NaLa2TlSe4 (P2/m)

This crystal was modelled from NaLa2TlTe4 (P2/m) by replacing Te by Se.

We optimised the atoms and lattice with plane-wave HSE06 in VASP, keeping the symmetry. For comparison we relaxed it with r2SCAN (VASP) and the machine-learned potential PET-OMat-S.

Computing times, on virtual CPUs of a shared Intel Xeon server
Method | k-points | One run
HSE06 (VASP) | 2×4×2 | 9.2 min on 8 CPUs
r2SCAN (VASP) | 4×6×4 | 4 min on 2 CPUs
mBJ (VASP) | 4×6×4 | 14 min on 1 CPU
rMGGAC (VASP) | 4×6×4 | 20 min on 4 CPUs
PBE0 (VASP) | 2×3×2 | 3.7 min on 4 CPUs
PET-OMat-S | n/a | under 1 s on 1 CPU
One run is the wall time to compute the 8-atom cell from scratch, at fixed geometry with those k-points, plus any analysis of its bands, orbitals and charges, which differs between methods. Semilocal runs correct the energies, forces and stresses of HSE06 (VASP) for a coarse k-mesh, and a single run's time leaves them out.

Spin-orbit coupling is left out of the properties listed below, though the crystal holds Tl. The HSE06 k-mesh is coarse, which can put its gap about 0.05 eV off.

data_NaLa2TlSe4
_symmetry_space_group_name_H-M 'P2/m'
_symmetry_Int_Tables_number 10
_cell_length_a 7.615
_cell_length_b 4.393
_cell_length_c 7.813
_cell_angle_alpha 90
_cell_angle_beta 109.08
_cell_angle_gamma 90
loop_
_atom_site_label
_atom_site_fract_x
_atom_site_fract_y
_atom_site_fract_z
Na1 0 0 0
Se1 0.2373 0 0.7187
Se2 0.2553 0.5 0.2763
La1 0 0.5 0.5
La2 0.5 0 0.5
Tl1 0.5 0.5 0

Na has 6 Se at 3.24 to 3.27 Å; La has 6 Se at 3.00 to 3.04 Å; Tl has 6 Se at 3.28 Å.

Property | HSE06 | r2SCAN | PET-OMat-S
Band gap (eV) | 2.08 | 1.79 | n/a
Formation energy (eV/atom) | −1.783 | −1.837 | −1.596
Volume per atom (Å³) | 30.87 | 30.84 | 31.23
Bulk modulus (GPa) | n/a | n/a | 33
Harmonic-mean hole mass (m_e) | 0.33 | 0.37 | n/a

In HSE06 the gap is indirect; the valence edge is mainly Se p and Tl s; the conduction edge is mainly La d. PBE0 typically makes a semiconductor's gap 0.5 eV too wide. The hybrid PBE0 in the program VASP disagrees on the band gap, giving 2.73 eV. PBEsol in the program GPAW has no result, as it didn't converge within the allowed steps. WC in the program GPAW has no result, as it didn't converge within the allowed steps.

At 0 K, PET-OMat-S finds no imaginary vibration in a supercell of 16 atoms.